Relaxed structures: MoCu2Al6

In MoCu2Al6, one Mo atom in 4 was replaced by Fe or W. All runs used one cell of 36 atoms, in which the atoms and the lattice relaxed.

MoCu2Al6 (P-3m1), relaxed in r2SCAN (VASP):
{"group": "P-3m1", "cell": {"a": 3.953, "c": 10.937}, "sites": [["Al", "2c", 0, 0, 0.2432], ["Al", "2d", "1/3", "2/3", 0.3782], ["Al", "2d", "1/3", "2/3", 0.9227], ["Cu", "2d", "1/3", "2/3", 0.1511], ["Mo", "1b", 0, 0, 0.5]]}

MoCu2Al6 (P-3m1), relaxed in PBEsol (VASP):
{"group": "P-3m1", "cell": {"a": 3.952, "c": 10.901}, "sites": [["Al", "2c", 0, 0, 0.245], ["Al", "2d", "1/3", "2/3", 0.3807], ["Al", "2d", "1/3", "2/3", 0.9224], ["Cu", "2d", "1/3", "2/3", 0.1517], ["Mo", "1b", 0, 0, 0.5]]}

Fe substituting for Mo in MoCu2Al6 (P-3m1), 1 in 4, spin-polarized, relaxed in r2SCAN (VASP):
{"group": "P-3m1", "cell": {"a": 7.971, "c": 10.738}, "sites": [["Al", "2c", 0, 0, 0.243], ["Al", "2d", "1/3", "2/3", 0.3792], ["Al", "2d", "1/3", "2/3", 0.9178], ["Al", "6i", 0.0006, 0.5003, 0.7549], ["Al", "6i", 0.1634, 0.3268, 0.6128], ["Al", "6i", 0.1672, 0.3345, 0.0782], ["Cu", "2d", "1/3", "2/3", 0.1497], ["Cu", "6i", 0.1656, 0.3312, 0.8456], ["Fe", "1b", 0, 0, 0.5], ["Mo", "3f", 0, 0.5, 0.5]]}

Fe substituting for Mo in MoCu2Al6 (P-3m1), 1 in 4, spin-polarized, relaxed in PBEsol (VASP):
{"group": "P-3m1", "cell": {"a": 7.977, "c": 10.648}, "sites": [["Al", "2c", 0, 0, 0.249], ["Al", "2d", "1/3", "2/3", 0.3831], ["Al", "2d", "1/3", "2/3", 0.9173], ["Al", "6i", 0.0021, 0.501, 0.7515], ["Al", "6i", 0.1596, 0.3192, 0.6039], ["Al", "6i", 0.1671, 0.3342, 0.079], ["Cu", "2d", "1/3", "2/3", 0.1506], ["Cu", "6i", 0.1654, 0.3309, 0.8436], ["Fe", "1b", 0, 0, 0.5], ["Mo", "3f", 0, 0.5, 0.5]]}

W substituting for Mo in MoCu2Al6 (P-3m1), 1 in 4, relaxed in r2SCAN (VASP):
{"group": "P-3m1", "cell": {"a": 7.907, "c": 10.933}, "sites": [["Al", "2c", 0, 0, 0.244], ["Al", "2d", "1/3", "2/3", 0.0773], ["Al", "2d", "1/3", "2/3", 0.6219], ["Al", "6i", 0, 0.5, 0.2432], ["Al", "6i", 0.1666, 0.3332, 0.9227], ["Al", "6i", 0.1669, 0.3339, 0.3781], ["Cu", "2d", "1/3", "2/3", 0.8489], ["Cu", "6i", 0.1666, 0.3333, 0.1512], ["Mo", "3f", 0, 0.5, 0.5], ["W", "1b", 0, 0, 0.5]]}

W substituting for Mo in MoCu2Al6 (P-3m1), 1 in 4, relaxed in PBEsol (VASP):
{"group": "P-3m1", "cell": {"a": 7.918, "c": 10.879}, "sites": [["Al", "2c", 0, 0, 0.2457], ["Al", "2d", "1/3", "2/3", 0.3814], ["Al", "2d", "1/3", "2/3", 0.922], ["Al", "6i", 0.0001, 0.5, 0.2451], ["Al", "6i", 0.1666, 0.3332, 0.0778], ["Al", "6i", 0.1671, 0.3341, 0.6188], ["Cu", "2d", "1/3", "2/3", 0.1517], ["Cu", "6i", 0.1666, 0.3333, 0.8482], ["Mo", "3f", 0, 0.5, 0.5], ["W", "1b", 0, 0, 0.5]]}
